TiAgIn (P63/mmc)

This crystal was built from TiPtIn (P63/mmc) by replacing Pt by Ag.

The geometry is from r2SCAN (500 eV cutoff) under symmetry constraints. Values from the hybrid HSE06 follow a separate relaxation.

Computing times, on virtual CPUs of a shared AMD EPYC server
Method | k-points | One run
r2SCAN | 9×9×7 | 38 s on 1 CPU
r2SCAN+rVV10 | 9×9×7 | 22 s on 1 CPU
HSE06 | 7×7×6 | 40 s on 4 CPUs
One run is the wall time to compute the 6-atom cell from scratch, at fixed geometry with those k-points, plus any analysis of its bands, orbitals and charges, which differs between methods.

The plasma energy is the unscreened one, from the bands' slopes on the Fermi surface, which was sampled on a fine grid of its own, and not on the k-mesh. It is not the plasmon's energy, which is shifted by transitions between bands. Among metals that have been measured, Drude fits to optical data mostly come within 10% of such values for simple and noble metals. They are up to about 40% lower for transition metals and their compounds, and lower still for strongly correlated ones. The mean over directions is a root mean square, and can be far from the value in any one direction: here the values in the basal plane and along c differ by a factor of up to 2.3. The resistivity is only the part that phonons cause in a perfect, ordered crystal, by the Boltzmann equation with harmonic phonons and no thermal expansion. In tests, half of 74 compounds measured 1.1 to 2 times r2SCAN's value, or 1.2 to 2.1 times PBEsol's, in part from their defects. A quarter measured more, carbides often several times as much, and a few about a third less than was computed. With a mean free path under about 3 nm a real metal's resistivity begins to saturate. That is left out, and may be why PBEsol puts titanium's and vanadium's about 25% high. Vanadium's is 60% high in r2SCAN, which makes its coupling too strong. The mean over directions is the inverse of the mean conductivity, and is near a polycrystal's value. HSE06 tends to make a metal's bands too wide and its moments too large, so a GGA is often nearer to measurement. A review of the runs doubts the Drude plasma energy (mean over directions) and resistivity from phonons at 300 K (mean over directions) from r2SCAN and r2SCAN+rVV10, as a missing or small moment may come from starting with too little spin, or none.

data_TiAgIn
_symmetry_space_group_name_H-M 'P63/mmc'
_symmetry_Int_Tables_number 194
_cell_length_a 4.674
_cell_length_b 4.674
_cell_length_c 5.9
_cell_angle_alpha 90
_cell_angle_beta 90
_cell_angle_gamma 120
loop_
_atom_site_label
_atom_site_fract_x
_atom_site_fract_y
_atom_site_fract_z
Ti1 0 0 0
In1 0.6667 0.3333 0.25
Ag1 0.3333 0.6667 0.25

Method | Formation energy (eV/atom) | Volume per atom (Å³) | Resistivity from phonons at 300 K (mean over directions), in μΩ cm | Drude plasma energy (mean over directions), in eV
r2SCAN | −0.057 | 18.60 | 42.2 | 3.96
HSE06 | −0.021 | 18.65 | n/a | n/a

It has no band gap in r2SCAN, and the states at the Fermi level are mainly Ti d. It has none in HSE06 either.

At 0 K, r2SCAN finds no imaginary vibration in a supercell of 108 atoms.